KScNb2O6 (Amm2)

This crystal was modelled from KScTi2O6 (Cm; itself made from BaTiO3 by substitution) by replacing Ti by Nb.

Method
The geometry is from PBEsol (420 eV cutoff) under symmetry constraints. Values from the machine-learned potential SevenNet-0 follow a separate relaxation.

Computing times, on virtual CPUs of a shared Intel Xeon (Granite Rapids) server
Method | k-points | One run
PBEsol | 9×9×5 | 2.1 min on 1 CPU
r2SCAN | 9×9×5 | 74 s on 1 CPU
HSE06 | 5×5×3 | 99 s on 4 CPUs
SevenNet-0 | n/a | under 1 s on 1 CPU
One run is the wall time to compute the 10-atom cell from scratch, at fixed geometry with those k-points, plus any analysis of its bands, orbitals and charges, which differs between methods.

A machine-learned potential finds that this structure, once disturbed, distorts and gains at least 54 meV per atom. The density of states is a broadened average over interpolated bands, and can be 20% or more from the value at the Fermi level itself.

Structure
data_KScNb2O6
_symmetry_space_group_name_H-M 'Amm2'
_symmetry_Int_Tables_number 38
_cell_length_a 7.93
_cell_length_b 5.512
_cell_length_c 5.864
_cell_angle_alpha 90
_cell_angle_beta 90
_cell_angle_gamma 90
loop_
_atom_site_label
_atom_site_fract_x
_atom_site_fract_y
_atom_site_fract_z
O1 0.2285 0.2592 0.2781
O2 0 0 0.5228
O3 0.5 0 0.5114
K1 0.5 0 0.0168
Sc1 0 0 0.8674
Nb1 0.2506 0 0.5135

Properties
Property | Method and value
Formation energy (eV/atom) | PBEsol gives −2.622, SevenNet-0 gives −2.534
Volume per atom (Å³) | PBEsol gives 12.81, SevenNet-0 gives 13.45
Density of states at E_F (states/eV per atom) | PBEsol gives 0.33

It has no band gap in PBEsol, and the states at the Fermi level are mainly Nb d and Sc d.

Stability
At 0 K, SevenNet-0 finds it unstable, with imaginary vibration at the zone centre (down to 30i cm⁻¹).